Relaxed structures: CaPt2AlSn

A uniaxial stress strained CaPt2AlSn along [110]. Positive strain is tensile. Indices refer to the conventional cell of the ordered crystal (P4/nmm). The atoms and the rest of the lattice relaxed, so that the only stress is the imposed one.

CaPt2AlSn (P4/nmm), relaxed in r2SCAN (VASP):
{"group": "P4/nmm", "origin": 2, "cell": {"a": 4.247, "c": 11.271}, "sites": [["Al", "2b", 0.25, 0.75, 0.5], ["Ca", "2c", 0.25, 0.25, 0.7355], ["Pt", "2a", 0.25, 0.75, 0], ["Pt", "2c", 0.25, 0.25, 0.3782], ["Sn", "2c", 0.25, 0.25, 0.1425]]}

CaPt2AlSn (P4/nmm), relaxed in vdW-DF3-opt2 (Quantum ESPRESSO):
{"group": "P4/nmm", "origin": 2, "cell": {"a": 4.205, "c": 11.43}, "sites": [["Al", "2b", 0.25, 0.75, 0.5], ["Ca", "2c", 0.25, 0.25, 0.7361], ["Pt", "2a", 0.25, 0.75, 0], ["Pt", "2c", 0.25, 0.25, 0.3761], ["Sn", "2c", 0.25, 0.25, 0.1438]]}

CaPt2AlSn (P4/nmm), -2% uniaxial strain along [110], relaxed in r2SCAN (VASP):
{"group": "Cmme", "cell": {"a": 5.885, "b": 6.077, "c": 11.326}, "sites": [["Al", "4b", 0.25, 0, 0.5], ["Ca", "4g", 0, 0.25, 0.7348], ["Pt", "4a", 0.25, 0, 0], ["Pt", "4g", 0, 0.25, 0.3778], ["Sn", "4g", 0, 0.25, 0.1427]]}

CaPt2AlSn (P4/nmm), -2% uniaxial strain along [110], relaxed in PBEsol (VASP):
{"group": "Cmme", "cell": {"a": 5.796, "b": 5.919, "c": 11.529}, "sites": [["Al", "4b", 0.25, 0, 0.5], ["Ca", "4g", 0, 0.25, 0.7334], ["Pt", "4a", 0.25, 0, 0], ["Pt", "4g", 0, 0.25, 0.3751], ["Sn", "4g", 0, 0.25, 0.1444]]}

CaPt2AlSn (P4/nmm), -1% uniaxial strain along [110], relaxed in r2SCAN (VASP):
{"group": "Cmme", "cell": {"a": 5.945, "b": 6.055, "c": 11.284}, "sites": [["Al", "4b", 0.25, 0, 0.5], ["Ca", "4g", 0, 0.25, 0.7353], ["Pt", "4a", 0.25, 0, 0], ["Pt", "4g", 0, 0.25, 0.3781], ["Sn", "4g", 0, 0.25, 0.1425]]}

CaPt2AlSn (P4/nmm), -1% uniaxial strain along [110], relaxed in PBEsol (VASP):
{"group": "Cmme", "cell": {"a": 5.856, "b": 5.932, "c": 11.436}, "sites": [["Al", "4b", 0.25, 0, 0.5], ["Ca", "4g", 0, 0.25, 0.734], ["Pt", "4a", 0.25, 0, 0], ["Pt", "4g", 0, 0.25, 0.3758], ["Sn", "4g", 0, 0.25, 0.1441]]}

CaPt2AlSn (P4/nmm), +1% uniaxial strain along [110], relaxed in r2SCAN (VASP):
{"group": "Cmme", "cell": {"a": 5.96, "b": 6.065, "c": 11.253}, "sites": [["Al", "4b", 0.25, 0, 0.5], ["Ca", "4g", 0, 0.25, 0.2644], ["Pt", "4a", 0.25, 0, 0], ["Pt", "4g", 0, 0.25, 0.6216], ["Sn", "4g", 0, 0.25, 0.8576]]}

CaPt2AlSn (P4/nmm), +1% uniaxial strain along [110], relaxed in PBEsol (VASP):
{"group": "Cmme", "cell": {"a": 5.895, "b": 5.974, "c": 11.334}, "sites": [["Al", "4b", 0.25, 0, 0.5], ["Ca", "4g", 0, 0.25, 0.2652], ["Pt", "4a", 0.25, 0, 0], ["Pt", "4g", 0, 0.25, 0.6234], ["Sn", "4g", 0, 0.25, 0.8564]]}

CaPt2AlSn (P4/nmm), +2% uniaxial strain along [110], relaxed in r2SCAN (VASP):
{"group": "Cmme", "cell": {"a": 5.942, "b": 6.125, "c": 11.202}, "sites": [["Al", "4b", 0.25, 0, 0.5], ["Ca", "4g", 0, 0.25, 0.264], ["Pt", "4a", 0.25, 0, 0], ["Pt", "4g", 0, 0.25, 0.621], ["Sn", "4g", 0, 0.25, 0.858]]}

CaPt2AlSn (P4/nmm), +2% uniaxial strain along [110], relaxed in PBEsol (VASP):
{"group": "Cmme", "cell": {"a": 5.884, "b": 6.033, "c": 11.274}, "sites": [["Al", "4b", 0.25, 0, 0.5], ["Ca", "4g", 0, 0.25, 0.2647], ["Pt", "4a", 0.25, 0, 0], ["Pt", "4g", 0, 0.25, 0.6229], ["Sn", "4g", 0, 0.25, 0.8569]]}

CaPt2AlSn (P4/nmm), +2% uniaxial strain along [110], relaxed in vdW-DF3-opt2 (Quantum ESPRESSO):
{"group": "Cmme", "cell": {"a": 5.914, "b": 6.066, "c": 11.322}, "sites": [["Al", "4b", 0.25, 0, 0.5], ["Ca", "4g", 0, 0.25, 0.2629], ["Pt", "4a", 0.25, 0, 0], ["Pt", "4g", 0, 0.25, 0.623], ["Sn", "4g", 0, 0.25, 0.857]]}

CaPt2AlSn (P4/nmm), +2% uniaxial strain along [110], other dimensions held, relaxed in r2SCAN (VASP):
{"group": "Cmme", "cell": {"a": 6.005, "b": 6.125, "c": 11.272}, "sites": [["Al", "4b", 0.25, 0, 0.5], ["Ca", "4g", 0, 0.25, 0.264], ["Pt", "4a", 0.25, 0, 0], ["Pt", "4g", 0, 0.25, 0.621], ["Sn", "4g", 0, 0.25, 0.8587]]}

CaPt2AlSn (P4/nmm), +2% uniaxial strain along [110], other dimensions held, relaxed in PBEsol (VASP):
{"group": "Cmme", "cell": {"a": 5.915, "b": 6.033, "c": 11.384}, "sites": [["Al", "4b", 0.25, 0, 0.5], ["Ca", "4g", 0, 0.25, 0.2654], ["Pt", "4a", 0.25, 0, 0], ["Pt", "4g", 0, 0.25, 0.6231], ["Sn", "4g", 0, 0.25, 0.8573]]}
